Computed properties of Au4Ag3 (Immm)

The starting structure is a calculated one from the Alexandria database (agm005533525).

The geometry is from r2SCAN (our DFT code, 500 eV cutoff) under symmetry constraints. Values from PBEsol (our DFT code) and the machine-learned potential SevenNet-l3i5 follow a separate relaxation.

Computing times, on virtual CPUs of a shared AMD EPYC server
Method | k-points | One run
r2SCAN (our DFT code) | 13×13×13 | 2 min on 2 CPUs
r2SCAN (VASP) | 13×13×13 | not given
PBEsol (our DFT code) | 13×13×13 | 1.9 min on 2 CPUs
r2SCAN+SOC (our DFT code) | 13×13×13 | 93 s on 8 CPUs
HSEsol (our DFT code) | 11×11×11 | 57 s on 16 CPUs
HSE06 (our DFT code) | 11×11×11 | 52 s on 16 CPUs
SevenNet-l3i5 | n/a | under 1 s on 1 CPU
One run is the wall time to compute the 7-atom cell from scratch, at fixed geometry with those k-points, plus any analysis of its bands, orbitals and charges, which differs between methods.

The density of states is a broadened average over interpolated bands, and can be 20% or more from the value at the Fermi level itself.

data_Au4Ag3
_symmetry_space_group_name_H-M 'Immm'
_symmetry_Int_Tables_number 71
_cell_length_a 2.879
_cell_length_b 4.156
_cell_length_c 20.359
_cell_angle_alpha 90
_cell_angle_beta 90
_cell_angle_gamma 90
loop_
_atom_site_label
_atom_site_fract_x
_atom_site_fract_y
_atom_site_fract_z
Ag1 0 0 0
Ag2 0 0 0.1428
Au1 0 0 0.2864
Au2 0 0 0.4288

Property | r2SCAN | PBEsol | SevenNet-l3i5
Formation energy (eV/atom) | −0.075 | −0.057 | −0.051
Volume per atom (Å³) | 17.40 | 16.81 | 18.07
Bulk modulus (GPa) | n/a | 151 | 117
Density of states at E_F (states/eV per atom) | 0.23 | 0.24 | n/a
Shear modulus (GPa) | n/a | 33 | 18
Debye temperature from elasticity (K) | n/a | 191 | 144
Highest phonon at Γ (cm⁻¹) | n/a | 160 | 142

It has no band gap in r2SCAN. It has none in HSEsol or HSE06 either.

At 0 K, PBEsol finds no imaginary vibration at the zone centre.